Relaxed structures: Sc4CNO2

Films of Sc4CNO2 with (100) faces were cut to different thicknesses. Each has the bulk's composition, and bare surfaces. Indices refer to the conventional cell of the ordered crystal (I4/mmm). On the tetragonal axes of the simpler crystal in which C and N aren't told apart, (100) is of the type {110}. The in-plane lattice was held at the bulk's, and all atoms relaxed.

The (100) surface of Sc4CNO2 (I4/mmm), 4.5 Å film, relaxed in r2SCAN:
16
Lattice="8.9706 0 0 0 4.5217 0 0 0 15.2431" pbc="T T F"
C 4.485 2.261 6.443
Sc 4.485 0 6.533
N 0 2.261 6.523
Sc 2.233 2.261 6.525
Sc 6.738 2.261 6.525
Sc 0 0 6.616
O 2.214 0 6.584
O 6.756 0 6.584
Sc 4.485 2.261 8.628
Sc 2.252 0 8.718
N 4.485 0 8.72
Sc 6.718 0 8.718
Sc 0 2.261 8.71
O 2.271 2.261 8.66
O 6.7 2.261 8.66
C 0 0 8.8

The (100) surface of Sc4CNO2 (I4/mmm), 4.5 Å film, relaxed in PBEsol:
16
Lattice="8.9097 0 0 0 4.4863 0 0 0 15.2431" pbc="T T F"
Sc 4.455 0 6.548
N 0 2.243 6.519
Sc 2.216 2.243 6.546
C 4.455 2.243 6.454
Sc 6.694 2.243 6.546
Sc 0 0 6.619
O 2.203 0 6.571
O 6.707 0 6.571
Sc 4.455 2.243 8.624
Sc 2.239 0 8.697
N 4.455 0 8.724
Sc 6.671 0 8.697
Sc 0 2.243 8.695
O 2.252 2.243 8.672
O 6.657 2.243 8.672
C 0 0 8.789

The (100) surface of Sc4CNO2 (I4/mmm), 6.7 Å film, relaxed in r2SCAN:
24
Lattice="8.9706 0 0 0 4.5217 0 0 0 17.4863" pbc="T T F"
C 4.485 2.261 6.437
O 2.219 0 6.543
O 6.752 0 6.543
N 0 2.261 6.457
Sc 2.238 2.261 6.543
Sc 6.732 2.261 6.543
Sc 0 0 6.567
Sc 4.485 0 6.558
C 0 0 8.743
Sc 2.243 0 8.743
N 4.485 0 8.743
Sc 6.728 0 8.743
Sc 0 2.261 8.743
O 2.248 2.261 8.743
Sc 4.485 2.261 8.743
O 6.723 2.261 8.743
Sc 0 0 10.919
O 2.219 0 10.943
Sc 4.485 0 10.929
O 6.752 0 10.943
Sc 2.238 2.261 10.943
Sc 6.732 2.261 10.943
N 0 2.261 11.029
C 4.485 2.261 11.049

The (100) surface of Sc4CNO2 (I4/mmm), 6.7 Å film, relaxed in PBEsol:
24
Lattice="8.9097 0 0 0 4.4863 0 0 0 17.4863" pbc="T T F"
O 2.206 0 6.545
O 6.704 0 6.545
N 0 2.243 6.473
C 4.455 2.243 6.462
Sc 0 0 6.579
Sc 4.455 0 6.576
Sc 2.217 2.243 6.568
Sc 6.692 2.243 6.568
C 0 0 8.743
Sc 2.23 0 8.743
N 4.455 0 8.743
Sc 6.68 0 8.743
Sc 0 2.243 8.743
O 2.231 2.243 8.743
Sc 4.455 2.243 8.743
O 6.678 2.243 8.743
Sc 0 0 10.907
O 2.206 0 10.941
Sc 4.455 0 10.91
O 6.704 0 10.941
Sc 2.217 2.243 10.918
Sc 6.692 2.243 10.918
N 0 2.243 11.014
C 4.455 2.243 11.024

The (100) surface of Sc4CNO2 (I4/mmm), 9.0 Å film, relaxed in r2SCAN:
32
Lattice="8.9706 0 0 0 4.5217 0 0 0 19.7294" pbc="T T F"
C 4.485 2.261 6.411
Sc 4.485 0 6.543
N 0 2.261 6.453
Sc 2.236 2.261 6.539
Sc 6.735 2.261 6.539
Sc 0 0 6.572
O 2.218 0 6.554
O 6.753 0 6.554
C 0 0 8.733
N 4.485 0 8.705
O 2.247 2.261 8.707
Sc 4.485 2.261 8.72
O 6.724 2.261 8.707
Sc 2.244 0 8.756
Sc 6.727 0 8.756
Sc 0 2.261 8.76
Sc 0 0 11.01
O 2.239 0 11.023
Sc 4.485 0 10.97
O 6.732 0 11.023
N 0 2.261 11.025
Sc 2.242 2.261 10.973
C 4.485 2.261 10.997
Sc 6.729 2.261 10.973
Sc 2.249 0 13.19
Sc 6.721 0 13.19
Sc 0 2.261 13.186
O 2.268 2.261 13.175
Sc 4.485 2.261 13.157
O 6.703 2.261 13.175
C 0 0 13.318
N 4.485 0 13.276

The (100) surface of Sc4CNO2 (I4/mmm), 9.0 Å film, relaxed in PBEsol:
32
Lattice="8.9097 0 0 0 4.4863 0 0 0 19.7294" pbc="T T F"
C 4.455 2.243 6.445
N 0 2.243 6.476
Sc 0 0 6.593
O 2.205 0 6.565
Sc 4.455 0 6.57
O 6.704 0 6.565
Sc 2.215 2.243 6.574
Sc 6.694 2.243 6.574
C 0 0 8.74
N 4.455 0 8.714
O 2.231 2.243 8.718
Sc 4.455 2.243 8.729
O 6.679 2.243 8.718
Sc 2.232 0 8.766
Sc 6.678 0 8.766
Sc 0 2.243 8.77
Sc 0 0 11
O 2.224 0 11.012
Sc 4.455 0 10.96
O 6.686 0 11.012
N 0 2.243 11.015
Sc 2.223 2.243 10.963
C 4.455 2.243 10.989
Sc 6.687 2.243 10.963
Sc 4.455 2.243 13.137
Sc 2.24 0 13.156
Sc 6.67 0 13.156
Sc 0 2.243 13.16
O 2.249 2.243 13.164
O 6.66 2.243 13.164
C 0 0 13.284
N 4.455 0 13.253

The (100) surface of Sc4CNO2 (I4/mmm), 11.2 Å film, relaxed in r2SCAN:
40
Lattice="8.9706 0 0 0 4.5217 0 0 0 21.9726" pbc="T T F"
N 0 2.261 6.438
C 4.485 2.261 6.404
Sc 4.485 0 6.544
Sc 2.239 2.261 6.532
Sc 6.732 2.261 6.532
Sc 0 0 6.561
O 2.22 0 6.562
O 6.751 0 6.562
C 0 0 8.706
N 4.485 0 8.692
O 2.246 2.261 8.701
Sc 4.485 2.261 8.729
O 6.725 2.261 8.701
Sc 2.246 0 8.762
Sc 6.725 0 8.762
Sc 0 2.261 8.759
Sc 0 0 10.986
O 2.24 0 10.986
Sc 4.485 0 10.986
O 6.731 0 10.986
N 0 2.261 10.986
Sc 2.245 2.261 10.986
C 4.485 2.261 10.986
Sc 6.725 2.261 10.986
Sc 2.246 0 13.21
Sc 6.725 0 13.21
Sc 0 2.261 13.214
Sc 4.485 2.261 13.244
C 0 0 13.267
N 4.485 0 13.28
O 2.246 2.261 13.272
O 6.725 2.261 13.272
Sc 0 0 15.412
O 2.22 0 15.411
Sc 4.485 0 15.429
O 6.751 0 15.411
Sc 2.239 2.261 15.441
Sc 6.732 2.261 15.441
N 0 2.261 15.534
C 4.485 2.261 15.568

The (100) surface of Sc4CNO2 (I4/mmm), 11.2 Å film, relaxed in PBEsol:
40
Lattice="8.9097 0 0 0 4.4863 0 0 0 21.9726" pbc="T T F"
C 4.455 2.243 6.449
N 0 2.243 6.471
Sc 0 0 6.589
O 2.207 0 6.582
Sc 4.455 0 6.579
O 6.703 0 6.582
Sc 2.218 2.243 6.575
Sc 6.692 2.243 6.575
C 0 0 8.722
N 4.455 0 8.711
O 2.23 2.243 8.723
Sc 4.455 2.243 8.744
O 6.68 2.243 8.723
Sc 2.234 0 8.781
Sc 6.675 0 8.781
Sc 0 2.243 8.775
Sc 0 0 10.986
O 2.224 0 10.986
Sc 4.455 0 10.986
O 6.685 0 10.986
N 0 2.243 10.986
Sc 2.225 2.243 10.986
C 4.455 2.243 10.986
Sc 6.685 2.243 10.986
Sc 2.234 0 13.192
Sc 6.675 0 13.192
Sc 0 2.243 13.197
O 2.23 2.243 13.25
Sc 4.455 2.243 13.228
O 6.68 2.243 13.25
C 0 0 13.251
N 4.455 0 13.262
Sc 0 0 15.384
O 2.207 0 15.391
Sc 4.455 0 15.394
O 6.703 0 15.391
Sc 2.218 2.243 15.398
Sc 6.692 2.243 15.398
N 0 2.243 15.502
C 4.455 2.243 15.523
